Relaxed structures: Al4N3P

One point defect at a time was put into Al4N3P: N vacancy (site 1 of 3); Al vacancy (site 4 of 4); Li interstitial. The perfect cell has 32 atoms. Its lattice was held, and the atoms relaxed.

A neutral N vacancy (site 1 of 3) in Al4N3P (P3m1), 32-atom cell, relaxed in PBEsol (VASP):
{"group": "P3m1", "cell": {"a": 6.531, "c": 10.811}, "sites": [["Al", "1a", 0, 0, 0.3326], ["Al", "1a", 0, 0, 0.7376], ["Al", "1b", "1/3", "2/3", 0.5123], ["Al", "1b", "1/3", "2/3", 0.9604], ["Al", "3d", 0.0004, 0.5002, 0.7363], ["Al", "3d", 0.3334, 0.1667, 0.9635], ["Al", "3d", 0.3361, 0.168, 0.5094], ["Al", "3d", 0.5018, 0.0036, 0.2893], ["N", "1a", 0, 0, 0.9138], ["N", "1b", "1/3", "2/3", 0.6891], ["N", "3d", 0.001, 0.5005, 0.4642], ["N", "3d", 0.3318, 0.1659, 0.6872], ["N", "3d", 0.5003, 0.0006, 0.9136], ["P", "1b", "1/3", "2/3", 0.18], ["P", "3d", 0.3121, 0.1561, 0.1857]]}

A neutral Al vacancy (site 4 of 4) in Al4N3P (P3m1), 32-atom cell, relaxed in PBEsol (VASP):
{"group": "P3m1", "cell": {"a": 6.531, "c": 10.811}, "sites": [["Al", "1a", 0, 0, 0.9122], ["Al", "1c", "2/3", "1/3", 0.2963], ["Al", "1c", "2/3", "1/3", 0.7371], ["Al", "3d", 0.0034, 0.5017, 0.9497], ["Al", "3d", 0.0051, 0.5025, 0.5177], ["Al", "3d", 0.1593, 0.3186, 0.3101], ["Al", "3d", 0.1657, 0.3315, 0.7286], ["N", "1a", 0, 0, 0.7287], ["N", "1c", "2/3", "1/3", 0.4668], ["N", "1c", "2/3", "1/3", 0.9153], ["N", "3d", 0.1709, 0.3418, 0.9129], ["N", "3d", 0.1786, 0.3573, 0.4734], ["N", "3d", 0.5019, 0.0038, 0.6935], ["P", "1a", 0, 0, 0.1722], ["P", "3d", 0.012, 0.506, 0.1798]]}

A neutral Li interstitial in Al4N3P (P3m1), 32-atom cell, relaxed in PBEsol (VASP):
{"group": "P3m1", "cell": {"a": 6.531, "c": 10.811}, "sites": [["Al", "1a", 0, 0, 0.5183], ["Al", "1a", 0, 0, 0.9463], ["Al", "1c", "2/3", "1/3", 0.3024], ["Al", "1c", "2/3", "1/3", 0.743], ["Al", "3d", 0.0013, 0.5007, 0.5182], ["Al", "3d", 0.0143, 0.5071, 0.9629], ["Al", "3d", 0.1484, 0.2968, 0.2971], ["Al", "3d", 0.1685, 0.337, 0.7362], ["Li", "1c", "2/3", "1/3", 0.0955], ["N", "1a", 0, 0, 0.6962], ["N", "1c", "2/3", "1/3", 0.4745], ["N", "1c", "2/3", "1/3", 0.922], ["N", "3d", 0.1674, 0.3348, 0.4748], ["N", "3d", 0.1693, 0.3386, 0.9115], ["N", "3d", 0.5016, 0.0033, 0.6938], ["P", "1a", 0, 0, 0.1546], ["P", "3d", 0.0137, 0.5069, 0.1954]]}
